Relaxed structures: CsI

In CsI, one I atom in 16 was replaced by Cl, Se or Br. All runs used one cell of 32 atoms, in which the atoms and the lattice relaxed.

Cl substituting for I in CsI (Fm-3m), 1 in 16, relaxed in PBEsol (GPAW):
{"group": "Im-3m", "cell": {"a": 15.206}, "sites": [["Cl", "2a", 0, 0, 0], ["Cs", "8c", 0.25, 0.25, 0.25], ["Cs", "12d", 0, 0.25, 0.5], ["Cs", "12e", 0, 0, 0.2381], ["I", "6b", 0, 0, 0.5], ["I", "24h", 0, 0.249, 0.249]]}

Se substituting for I in CsI (Fm-3m), 1 in 16, spin-polarized, relaxed in PBEsol (GPAW):
{"group": "Im-3m", "cell": {"a": 15.244}, "sites": [["Cs", "8c", 0.25, 0.25, 0.25], ["Cs", "12d", 0, 0.25, 0.5], ["Cs", "12e", 0, 0, 0.2446], ["I", "6b", 0, 0, 0.5], ["I", "24h", 0, 0.2496, 0.2496], ["Se", "2a", 0, 0, 0]]}

Br substituting for I in CsI (Fm-3m), 1 in 16, relaxed in PBEsol (GPAW):
{"group": "Im-3m", "cell": {"a": 15.241}, "sites": [["Br", "2a", 0, 0, 0], ["Cs", "8c", 0.25, 0.25, 0.25], ["Cs", "12d", 0, 0.25, 0.5], ["Cs", "12e", 0, 0, 0.2431], ["I", "6b", 0, 0, 0.5], ["I", "24h", 0, 0.2494, 0.2494]]}
